Relaxed structures: Cs2ZnCl3F2

A uniaxial stress strained Cs2ZnCl3F2 along [010]. Positive strain is tensile. Indices refer to the conventional cell of the ordered crystal (Amm2). The atoms and the rest of the lattice relaxed, so that the only stress is the imposed one.

Cs2ZnCl3F2 (Amm2), -0.5% uniaxial strain along [010], relaxed in r2SCAN (VASP):
{"group": "Amm2", "cell": {"a": 4.303, "b": 9.39, "c": 10.76}, "sites": [["Cl", "2a", 0, 0, 0.7878], ["Cl", "4d", 0, 0.2455, 0.5022], ["Cs", "4e", 0.5, 0.2113, 0.2493], ["F", "2a", 0, 0, 0.1873], ["F", "2b", 0.5, 0, 0.0142], ["Zn", "2a", 0, 0, 0.0077]]}

Cs2ZnCl3F2 (Amm2), -0.5% uniaxial strain along [010], relaxed in PBEsol (VASP):
{"group": "Amm2", "cell": {"a": 4.343, "b": 9.203, "c": 10.411}, "sites": [["Cl", "2a", 0, 0, 0.7813], ["Cl", "4d", 0, 0.2434, 0.5025], ["Cs", "4e", 0.5, 0.2126, 0.2497], ["F", "2a", 0, 0, 0.1936], ["F", "2b", 0.5, 0, 0.0134], ["Zn", "2a", 0, 0, 0.0074]]}

Cs2ZnCl3F2 (Amm2), +0.5% uniaxial strain along [010], relaxed in r2SCAN (VASP):
{"group": "Amm2", "cell": {"a": 4.287, "b": 9.485, "c": 10.774}, "sites": [["Cl", "2a", 0, 0, 0.7881], ["Cl", "4d", 0, 0.2479, 0.5018], ["Cs", "4e", 0.5, 0.211, 0.249], ["F", "2a", 0, 0, 0.1876], ["F", "2b", 0.5, 0, 0.0149], ["Zn", "2a", 0, 0, 0.008]]}

Cs2ZnCl3F2 (Amm2), +0.5% uniaxial strain along [010], relaxed in PBEsol (VASP):
{"group": "Amm2", "cell": {"a": 4.327, "b": 9.295, "c": 10.423}, "sites": [["Cl", "2a", 0, 0, 0.7816], ["Cl", "4d", 0, 0.2458, 0.5021], ["Cs", "4e", 0.5, 0.2122, 0.2494], ["F", "2a", 0, 0, 0.1937], ["F", "2b", 0.5, 0, 0.0141], ["Zn", "2a", 0, 0, 0.0075]]}

Cs2ZnCl3F2 (Amm2), +1% uniaxial strain along [010], relaxed in r2SCAN (VASP):
{"group": "Amm2", "cell": {"a": 4.28, "b": 9.532, "c": 10.774}, "sites": [["Cl", "2a", 0, 0, 0.7881], ["Cl", "4d", 0, 0.2491, 0.5016], ["Cs", "4e", 0.5, 0.2109, 0.2489], ["F", "2a", 0, 0, 0.1878], ["F", "2b", 0.5, 0, 0.0152], ["Zn", "2a", 0, 0, 0.0081]]}

Cs2ZnCl3F2 (Amm2), +1% uniaxial strain along [010], relaxed in PBEsol (VASP):
{"group": "Amm2", "cell": {"a": 4.318, "b": 9.342, "c": 10.435}, "sites": [["Cl", "2a", 0, 0, 0.7819], ["Cl", "4d", 0, 0.247, 0.5019], ["Cs", "4e", 0.5, 0.2121, 0.2492], ["F", "2a", 0, 0, 0.1937], ["F", "2b", 0.5, 0, 0.0145], ["Zn", "2a", 0, 0, 0.0077]]}

Cs2ZnCl3F2 (Amm2), +1% uniaxial strain along [010], other dimensions held, relaxed in r2SCAN (VASP):
{"group": "Amm2", "cell": {"a": 4.294, "b": 9.532, "c": 10.764}, "sites": [["Cl", "2a", 0, 0, 0.788], ["Cl", "4d", 0, 0.2493, 0.5016], ["Cs", "4e", 0.5, 0.2109, 0.2488], ["F", "2a", 0, 0, 0.1878], ["F", "2b", 0.5, 0, 0.0153], ["Zn", "2a", 0, 0, 0.0081]]}

Cs2ZnCl3F2 (Amm2), +1% uniaxial strain along [010], other dimensions held, relaxed in PBEsol (VASP):
{"group": "Amm2", "cell": {"a": 4.335, "b": 9.342, "c": 10.418}, "sites": [["Cl", "2a", 0, 0, 0.7817], ["Cl", "4d", 0, 0.2472, 0.5019], ["Cs", "4e", 0.5, 0.2121, 0.2491], ["F", "2a", 0, 0, 0.194], ["F", "2b", 0.5, 0, 0.0147], ["Zn", "2a", 0, 0, 0.0077]]}
